Relaxed structures: Zr3Ni3Sb4

Hydrostatic pressure was applied to Zr3Ni3Sb4. The atoms and the lattice relaxed at each pressure.

Zr3Ni3Sb4 (I-43d), at 2.5 GPa, relaxed in r2SCAN:
{"group": "I-43d", "cell": {"a": 9.037}, "sites": [["Ni", "12b", 0, 0.25, 0.875], ["Sb", "16c", 0.0817, 0.0817, 0.0817], ["Zr", "12a", 0, 0.25, 0.375]]}

Zr3Ni3Sb4 (I-43d), at 2.5 GPa, relaxed in PBEsol:
{"group": "I-43d", "cell": {"a": 8.961}, "sites": [["Ni", "12b", 0, 0.25, 0.875], ["Sb", "16c", 0.0833, 0.0833, 0.0833], ["Zr", "12a", 0, 0.25, 0.375]]}

Zr3Ni3Sb4 (I-43d), at 5 GPa, relaxed in r2SCAN:
{"group": "I-43d", "cell": {"a": 8.985}, "sites": [["Ni", "12b", 0, 0.25, 0.875], ["Sb", "16c", 0.0822, 0.0822, 0.0822], ["Zr", "12a", 0, 0.25, 0.375]]}

Zr3Ni3Sb4 (I-43d), at 5 GPa, relaxed in PBEsol:
{"group": "I-43d", "cell": {"a": 8.911}, "sites": [["Ni", "12b", 0, 0.25, 0.875], ["Sb", "16c", 0.0837, 0.0837, 0.0837], ["Zr", "12a", 0, 0.25, 0.375]]}

Zr3Ni3Sb4 (I-43d), at 7.5 GPa, relaxed in r2SCAN:
{"group": "I-43d", "cell": {"a": 8.937}, "sites": [["Ni", "12b", 0, 0.25, 0.875], ["Sb", "16c", 0.0826, 0.0826, 0.0826], ["Zr", "12a", 0, 0.25, 0.375]]}

Zr3Ni3Sb4 (I-43d), at 7.5 GPa, relaxed in PBEsol:
{"group": "I-43d", "cell": {"a": 8.866}, "sites": [["Ni", "12b", 0, 0.25, 0.875], ["Sb", "16c", 0.0841, 0.0841, 0.0841], ["Zr", "12a", 0, 0.25, 0.375]]}
